Relaxed structures: K3SeO4F

In K3SeO4F, one F atom in 4 was replaced by H, Cl or Br. All runs used one cell of 36 atoms, in which the atoms and the lattice relaxed.

K3SeO4F (I4/mcm), relaxed in r2SCAN (our DFT code):
{"group": "I4/mcm", "cell": {"a": 7.282, "c": 11.429}, "sites": [["F", "4c", 0, 0, 0], ["K", "4a", 0, 0, 0.25], ["K", "8h", 0.1875, 0.3125, 0], ["O", "16l", 0.1287, 0.3713, 0.3356], ["Se", "4b", 0, 0.5, 0.25]]}

K3SeO4F (I4/mcm), relaxed in PBEsol (our DFT code):
{"group": "I4/mcm", "cell": {"a": 7.282, "c": 11.443}, "sites": [["F", "4c", 0, 0, 0], ["K", "4a", 0, 0, 0.25], ["K", "8h", 0.1885, 0.3115, 0], ["O", "16l", 0.1294, 0.3706, 0.3361], ["Se", "4b", 0, 0.5, 0.25]]}

K3SeO4F (I4/mcm), relaxed in r2SCAN+D3(BJ) (our DFT code):
{"group": "I4/mcm", "cell": {"a": 7.212, "c": 11.371}, "sites": [["F", "4c", 0, 0, 0], ["K", "4a", 0, 0, 0.25], ["K", "8h", 0.1859, 0.3141, 0], ["O", "16l", 0.1298, 0.3702, 0.336], ["Se", "4b", 0, 0.5, 0.25]]}

K3SeO4F (I4/mcm), relaxed in PBEsol+D3 (SIESTA):
{"group": "I4/mcm", "cell": {"a": 7.177, "c": 11.478}, "sites": [["F", "4c", 0, 0, 0], ["K", "4a", 0, 0, 0.25], ["K", "8h", 0.1848, 0.3152, 0], ["O", "16l", 0.134, 0.366, 0.3383], ["Se", "4b", 0, 0.5, 0.25]]}

H substituting for F in K3SeO4F (I4/mcm), 1 in 4, relaxed in r2SCAN (our DFT code):
{"group": "P4/m", "cell": {"a": 7.316, "c": 11.438}, "sites": [["F", "1b", 0, 0, 0.5], ["F", "1c", 0.5, 0.5, 0], ["F", "1d", 0.5, 0.5, 0.5], ["H", "1a", 0, 0, 0], ["K", "2g", 0, 0, 0.258], ["K", "2h", 0.5, 0.5, 0.2508], ["K", "4j", 0.1917, 0.3181, 0], ["K", "4k", 0.188, 0.6876, 0.5], ["O", "8l", 0.1236, 0.3677, 0.3364], ["O", "8l", 0.1331, 0.6233, 0.1653], ["Se", "4i", 0, 0.5, 0.2506]]}

H substituting for F in K3SeO4F (I4/mcm), 1 in 4, relaxed in PBEsol (our DFT code):
{"group": "P4/m", "cell": {"a": 7.312, "c": 11.445}, "sites": [["F", "1b", 0, 0, 0.5], ["F", "1c", 0.5, 0.5, 0], ["F", "1d", 0.5, 0.5, 0.5], ["H", "1a", 0, 0, 0], ["K", "2g", 0, 0, 0.2586], ["K", "2h", 0.5, 0.5, 0.2502], ["K", "4j", 0.1926, 0.3176, 0], ["K", "4k", 0.1885, 0.6884, 0.5], ["O", "8l", 0.1229, 0.3655, 0.3369], ["O", "8l", 0.1352, 0.6227, 0.1647], ["Se", "4i", 0, 0.5, 0.2506]]}

H substituting for F in K3SeO4F (I4/mcm), 1 in 4, relaxed in r2SCAN+D3(BJ) (our DFT code):
{"group": "P4/m", "cell": {"a": 7.239, "c": 11.383}, "sites": [["F", "1b", 0, 0, 0.5], ["F", "1c", 0.5, 0.5, 0], ["F", "1d", 0.5, 0.5, 0.5], ["H", "1a", 0, 0, 0], ["K", "2g", 0, 0, 0.2571], ["K", "2h", 0.5, 0.5, 0.2511], ["K", "4j", 0.1893, 0.319, 0], ["K", "4k", 0.1864, 0.6857, 0.5], ["O", "8l", 0.1263, 0.3679, 0.3367], ["O", "8l", 0.1328, 0.626, 0.1648], ["Se", "4i", 0, 0.5, 0.2506]]}

H substituting for F in K3SeO4F (I4/mcm), 1 in 4, relaxed in HSE06 (our DFT code):
{"group": "P4/m", "cell": {"a": 7.527, "c": 11.486}, "sites": [["F", "1b", 0, 0, 0.5], ["F", "1c", 0.5, 0.5, 0], ["F", "1d", 0.5, 0.5, 0.5], ["H", "1a", 0, 0, 0], ["K", "2g", 0, 0, 0.2654], ["K", "2h", 0.5, 0.5, 0.2426], ["K", "4j", 0.206, 0.3104, 0], ["K", "4k", 0.1956, 0.7012, 0.5], ["O", "8l", 0.0965, 0.3533, 0.3352], ["O", "8l", 0.1475, 0.596, 0.1669], ["Se", "4i", 0, 0.5, 0.2509]]}

H substituting for F in K3SeO4F (I4/mcm), 1 in 4, relaxed in PBEsol+D3 (SIESTA):
{"group": "P4/m", "cell": {"a": 7.194, "c": 11.499}, "sites": [["F", "1b", 0, 0, 0.5], ["F", "1c", 0.5, 0.5, 0], ["F", "1d", 0.5, 0.5, 0.5], ["H", "1a", 0, 0, 0], ["K", "2g", 0, 0, 0.2564], ["K", "2h", 0.5, 0.5, 0.2528], ["K", "4j", 0.1873, 0.3211, 0], ["K", "4k", 0.1848, 0.6836, 0.5], ["O", "8l", 0.1329, 0.635, 0.1623], ["O", "8l", 0.1348, 0.3674, 0.339], ["Se", "4i", 0, 0.5, 0.2504]]}

Cl substituting for F in K3SeO4F (I4/mcm), 1 in 4, relaxed in r2SCAN (our DFT code):
{"group": "P4/m", "cell": {"a": 7.493, "c": 11.413}, "sites": [["Cl", "1a", 0, 0, 0], ["F", "1b", 0, 0, 0.5], ["F", "1c", 0.5, 0.5, 0], ["F", "1d", 0.5, 0.5, 0.5], ["K", "2g", 0, 0, 0.2709], ["K", "2h", 0.5, 0.5, 0.2525], ["K", "4j", 0.2067, 0.3324, 0], ["K", "4k", 0.1912, 0.6937, 0.5], ["O", "8l", 0.1045, 0.3569, 0.3386], ["O", "8l", 0.1454, 0.6031, 0.1682], ["Se", "4i", 0, 0.5, 0.2527]]}

Cl substituting for F in K3SeO4F (I4/mcm), 1 in 4, relaxed in PBEsol (our DFT code) (doubtful: this method may have relaxed the cell to another structure than the given one):
{"group": "P4/m", "cell": {"a": 7.916, "c": 11.252}, "sites": [["Cl", "1a", 0, 0, 0], ["F", "1b", 0, 0, 0.5], ["F", "1c", 0.5, 0.5, 0], ["F", "1d", 0.5, 0.5, 0.5], ["K", "2g", 0, 0, 0.275], ["K", "2h", 0.5, 0.5, 0.2427], ["K", "4j", 0.2571, 0.289, 0], ["K", "4k", 0.2235, 0.7461, 0.5], ["O", "8l", 0.0253, 0.3314, 0.3381], ["O", "8l", 0.1697, 0.5251, 0.1677], ["Se", "4i", 0, 0.5, 0.2524]]}

Cl substituting for F in K3SeO4F (I4/mcm), 1 in 4, relaxed in PBEsol+D3 (SIESTA):
{"group": "P4/m", "cell": {"a": 7.353, "c": 11.458}, "sites": [["Cl", "1a", 0, 0, 0], ["F", "1b", 0, 0, 0.5], ["F", "1c", 0.5, 0.5, 0], ["F", "1d", 0.5, 0.5, 0.5], ["K", "2g", 0, 0, 0.2686], ["K", "2h", 0.5, 0.5, 0.2566], ["K", "4j", 0.1993, 0.3395, 0], ["K", "4k", 0.1873, 0.6872, 0.5], ["O", "8l", 0.1185, 0.3577, 0.3416], ["O", "8l", 0.1449, 0.6177, 0.1653], ["Se", "4i", 0, 0.5, 0.2526]]}

Br substituting for F in K3SeO4F (I4/mcm), 1 in 4, relaxed in r2SCAN (our DFT code):
{"group": "P4/m", "cell": {"a": 7.623, "c": 11.425}, "sites": [["Br", "1a", 0, 0, 0], ["F", "1b", 0, 0, 0.5], ["F", "1c", 0.5, 0.5, 0], ["F", "1d", 0.5, 0.5, 0.5], ["K", "2g", 0, 0, 0.2774], ["K", "2h", 0.5, 0.5, 0.2516], ["K", "4j", 0.2167, 0.3341, 0], ["K", "4k", 0.1955, 0.7015, 0.5], ["O", "8l", 0.0891, 0.35, 0.3394], ["O", "8l", 0.1527, 0.5878, 0.17], ["Se", "4i", 0, 0.5, 0.2539]]}

Br substituting for F in K3SeO4F (I4/mcm), 1 in 4, relaxed in PBEsol (our DFT code) (doubtful: this method may have relaxed the cell to another structure than the given one):
{"group": "P4/m", "cell": {"a": 7.962, "c": 11.291}, "sites": [["Br", "1a", 0, 0, 0], ["F", "1b", 0, 0, 0.5], ["F", "1c", 0.5, 0.5, 0], ["F", "1d", 0.5, 0.5, 0.5], ["K", "2g", 0, 0, 0.2792], ["K", "2h", 0.5, 0.5, 0.2445], ["K", "4j", 0.2628, 0.2913, 0], ["K", "4k", 0.2255, 0.7487, 0.5], ["O", "8l", 0.0212, 0.3318, 0.3386], ["O", "8l", 0.1697, 0.5211, 0.169], ["Se", "4i", 0, 0.5, 0.2531]]}
